Relaxed structures: ZrC

In ZrC, one Zr atom in 16 was replaced by Ti or Y. All runs used one cell of 32 atoms, in which the atoms and the lattice relaxed.

Ti substituting for Zr in ZrC (Fm-3m), 1 in 16, relaxed in PBEsol (GPAW):
{"group": "Im-3m", "cell": {"a": 9.289}, "sites": [["C", "8c", 0.25, 0.25, 0.25], ["C", "12d", 0, 0.25, 0.5], ["C", "12e", 0, 0, 0.2449], ["Ti", "2a", 0, 0, 0], ["Zr", "6b", 0, 0, 0.5], ["Zr", "24h", 0, 0.249, 0.249]]}

Y substituting for Zr in ZrC (Fm-3m), 1 in 16, relaxed in PBEsol (GPAW):
{"group": "Im-3m", "cell": {"a": 9.364}, "sites": [["C", "8c", 0.25, 0.25, 0.25], ["C", "12d", 0, 0.25, 0.5], ["C", "12e", 0, 0, 0.2564], ["Y", "2a", 0, 0, 0], ["Zr", "6b", 0, 0, 0.5], ["Zr", "24h", 0, 0.2506, 0.2506]]}
